Crystal record: WTaCu2 (P-6m2)

WTaCu2 was built from TiTaCu2 (P-6m2; itself made from Ti by substitution) by replacing Ti by W.

Structure relaxed by r2SCAN in our DFT code. Relaxed separately: the hybrid HSE06 (our DFT code).

Computing times, on virtual CPUs of a shared AMD EPYC server
Method | k-points | One run
r2SCAN (our DFT code) | 17×17×5 | 42 s on 1 CPU
r2SCAN (VASP) | 17×17×5 | not given
TM (VASP) | 17×17×5 | not given
r2SCAN+SOC (our DFT code) | 17×17×5 | 1.8 min on 1 CPU
HSE06 (our DFT code) | 14×14×4 | 49 s on 6 CPUs
One run is the wall time to compute the 4-atom cell from scratch, at fixed geometry with those k-points, plus any analysis of its bands, orbitals and charges, which differs between methods.

The plasma energy is the unscreened one, from the bands' slopes on the Fermi surface, which was sampled on a fine grid of its own, and not on the k-mesh. It is not the plasmon's energy, which is shifted by transitions between bands. Among metals that have been measured, Drude fits to optical data mostly come within 10% of such values for simple and noble metals. They are up to about 40% lower for transition metals and their compounds, and lower still for strongly correlated ones. The mean over directions is a root mean square. Spin-orbit coupling can matter with Ta and W: in tests on metals with 5d elements, it lowered the plasma energy by 5% typically and 17% at most. The product ρλ of resistivity and mean free path follows from the Fermi surface alone, which was sampled on a fine grid of its own, and not on the k-mesh. It assumes one mean free path λ for all electrons, and gives neither ρ nor λ by itself. The smaller it is, the less resistivity a thin film's or wire's surfaces add. As a guide to real films it is rough: among metals that have been measured, fits to resistivity against thickness match it for some, and are larger for most, at times tenfold. The mean over directions is a harmonic one, and can be far from the value in any one direction: here the values in the basal plane and along c differ by a factor of up to 2.1. Spin-orbit coupling can matter with Ta and W: in tests on W and Pt, it raised ρλ by 10 to 25%. HSE06 tends to make a metal's bands too wide and its moments too large, so a GGA is often nearer to measurement.

{"space_group": "P-6m2 (No. 187)", "abc_angstrom": [2.722, 2.722, 9.108], "angles": [90, 90, 120], "sites": [["W", "1e", 0.6667, 0.3333, 0], ["Cu", "2g", 0, 0, 0.2457], ["Ta", "1f", 0.6667, 0.3333, 0.5]]}

Property | r2SCAN | HSE06
Formation energy (eV/atom) | 0.395 | 0.461
Volume per atom (Å³) | 14.61 | 14.81
Drude plasma energy (mean over directions), in eV | 5.79 | n/a
Resistivity times mean free path, ρλ (mean over directions), in 10⁻¹⁶ Ω m² | 8.08 | n/a

It has no band gap in r2SCAN, and the states at the Fermi level are mainly W d and Ta d. It has none in HSE06 either.

At 0 K, PBEsol in our DFT code finds it unstable against strain, though HSE06 finds no imaginary vibration at the zone centre. In r2SCAN it is unstable against its elements.